La2AsSb (P63/mmc)

The starting structure is a calculated one from the Alexandria database (agm002254153).

Method
We optimised the atoms and lattice with plane-wave r2SCAN in our DFT code, keeping the symmetry. For comparison we relaxed it with PBEsol (our DFT code) and the machine-learned potential MACE-MPA-0.

Computing times, on virtual CPUs of a shared AMD EPYC server
Method | k-points | One run
r2SCAN (our DFT code) | 9×9×3 | 56 s on 1 CPU
r2SCAN (VASP) | 9×9×3 | not given
PBEsol (our DFT code) | 9×9×3 | 32 s on 1 CPU
r2SCAN+rVV10 (our DFT code) | 9×9×3 | 37 s on 1 CPU
HSE06 (our DFT code) | 9×9×3 | 46 s on 8 CPUs
HISS (our DFT code) | 5×5×1 | 76 s on 1 CPU
MACE-MPA-0 | n/a | under 1 s on 1 CPU
One run is the wall time to compute the 8-atom cell from scratch, at fixed geometry with those k-points, plus any analysis of its bands, orbitals and charges, which differs between methods.

The density of states is a broadened average over interpolated bands, and can be 20% or more from the value at the Fermi level itself.

Structure
The crystal is hexagonal (P63/mmc). Its primitive cell in extended XYZ format, in Å:
8
Lattice="4.4849 0 0 -2.2425 3.8841 0 0 0 15.157" pbc="T T T"
As 0 0 0
As 0 0 7.578
Sb 0 2.589 3.789
Sb 2.242 1.295 11.368
La 0 2.589 9.327
La 2.242 1.295 5.83
La 2.242 1.295 1.748
La 0 2.589 13.409

Properties
Property | r2SCAN | PBEsol | MACE-MPA-0
Formation energy (eV/atom) | −1.607 | −1.307 | −1.347
Volume per atom (Å³) | 33.00 | 31.54 | 32.96
Bulk modulus (GPa) | n/a | 63 | 51
Density of states at E_F (states/eV per atom) | 0.08 | 0.21 | n/a
Shear modulus (GPa) | n/a | 32 | 31
Debye temperature from elasticity (K) | n/a | 238 | 236
Highest phonon at Γ (cm⁻¹) | n/a | 165 | 145

It has no band gap in r2SCAN, and the states at the Fermi level are mainly La d and Sb p. It has none in HSE06 either.

Stability
At 0 K, PBEsol finds no imaginary vibration at the zone centre.